Relaxed structures: Zr2Cu2Si2AsP

One point defect at a time was put into Zr2Cu2Si2AsP: P vacancy; As vacancy; Cu interstitial. The perfect cell has 32 atoms. Its lattice was held, and the atoms relaxed.

A neutral P vacancy in Zr2Cu2Si2AsP (P4mm), 32-atom cell, relaxed in r2SCAN:
{"group": "I4mm", "cell": {"a": 7.228, "c": 19.228}, "sites": [["As", "8c", 0.2486, 0.2486, 0.5291], ["Cu", "8d", 0, 0.2414, 0.6233], ["Cu", "8d", 0, 0.2509, 0.1167], ["P", "2a", 0, 0, 0.2002], ["P", "4b", 0, 0.5, 0.1987], ["Si", "8d", 0, 0.2489, 0.8602], ["Si", "8d", 0, 0.25, 0.3623], ["Zr", "2a", 0, 0, 0.4767], ["Zr", "2a", 0, 0, 0.9738], ["Zr", "4b", 0, 0.5, 0.4737], ["Zr", "8c", 0.2425, 0.2425, 0.2487]]}

A neutral P vacancy in Zr2Cu2Si2AsP (P4mm), 32-atom cell, relaxed in PBEsol:
{"group": "I4mm", "cell": {"a": 7.195, "c": 18.873}, "sites": [["As", "8c", 0.2487, 0.2487, 0.5281], ["Cu", "8d", 0, 0.2426, 0.6223], ["Cu", "8d", 0, 0.2504, 0.1167], ["P", "2a", 0, 0, 0.2021], ["P", "4b", 0, 0.5, 0.2001], ["Si", "8d", 0, 0.249, 0.8605], ["Si", "8d", 0, 0.25, 0.3624], ["Zr", "2a", 0, 0, 0.478], ["Zr", "2a", 0, 0, 0.9756], ["Zr", "4b", 0, 0.5, 0.4752], ["Zr", "8c", 0.2433, 0.2433, 0.2475]]}

A neutral As vacancy in Zr2Cu2Si2AsP (P4mm), 32-atom cell, relaxed in r2SCAN:
{"group": "I4mm", "cell": {"a": 7.228, "c": 19.228}, "sites": [["As", "2a", 0, 0, 0.7775], ["As", "4b", 0, 0.5, 0.2789], ["Cu", "8d", 0, 0.241, 0.3632], ["Cu", "8d", 0, 0.2508, 0.8697], ["P", "8c", 0.248, 0.248, 0.4482], ["Si", "8d", 0, 0.2489, 0.115], ["Si", "8d", 0, 0.25, 0.6136], ["Zr", "2a", 0, 0, 0.001], ["Zr", "2a", 0, 0, 0.4986], ["Zr", "4b", 0, 0.5, 0.001], ["Zr", "8c", 0.2459, 0.2459, 0.7264]]}

A neutral As vacancy in Zr2Cu2Si2AsP (P4mm), 32-atom cell, relaxed in PBEsol:
{"group": "I4mm", "cell": {"a": 7.195, "c": 18.873}, "sites": [["As", "2a", 0, 0, 0.7751], ["As", "4b", 0, 0.5, 0.2775], ["Cu", "8d", 0, 0.242, 0.3635], ["Cu", "8d", 0, 0.2503, 0.869], ["P", "8c", 0.2482, 0.2482, 0.4491], ["Si", "8d", 0, 0.249, 0.115], ["Si", "8d", 0, 0.2502, 0.6139], ["Zr", "2a", 0, 0, 0.4976], ["Zr", "2a", 0, 0, 0.9995], ["Zr", "4b", 0, 0.5, 0.4998], ["Zr", "8c", 0.2473, 0.2473, 0.7282]]}

A neutral Cu interstitial in Zr2Cu2Si2AsP (P4mm), 32-atom cell, relaxed in r2SCAN:
{"group": "I4mm", "cell": {"a": 7.228, "c": 19.228}, "sites": [["As", "2a", 0, 0, 0.2864], ["As", "2a", 0, 0, 0.7791], ["As", "4b", 0, 0.5, 0.277], ["Cu", "2a", 0, 0, 0.1651], ["Cu", "8d", 0, 0.2487, 0.8684], ["Cu", "8d", 0, 0.2555, 0.3693], ["P", "8c", 0.2495, 0.2495, 0.9498], ["Si", "8d", 0, 0.2473, 0.6129], ["Si", "8d", 0, 0.2749, 0.1098], ["Zr", "2a", 0, 0, 0.002], ["Zr", "2a", 0, 0, 0.5004], ["Zr", "4b", 0, 0.5, 0.4978], ["Zr", "8c", 0.2464, 0.2464, 0.7252]]}

A neutral Cu interstitial in Zr2Cu2Si2AsP (P4mm), 32-atom cell, relaxed in PBEsol:
{"group": "I4mm", "cell": {"a": 7.195, "c": 18.873}, "sites": [["As", "2a", 0, 0, 0.2872], ["As", "2a", 0, 0, 0.7775], ["As", "4b", 0, 0.5, 0.2759], ["Cu", "2a", 0, 0, 0.1649], ["Cu", "8d", 0, 0.2483, 0.8679], ["Cu", "8d", 0, 0.2561, 0.3693], ["P", "8c", 0.2492, 0.2492, 0.9511], ["Si", "8d", 0, 0.2466, 0.6129], ["Si", "8d", 0, 0.2756, 0.1097], ["Zr", "2a", 0, 0, 0.0009], ["Zr", "2a", 0, 0, 0.499], ["Zr", "4b", 0, 0.5, 0.4966], ["Zr", "8c", 0.2471, 0.2471, 0.7265]]}
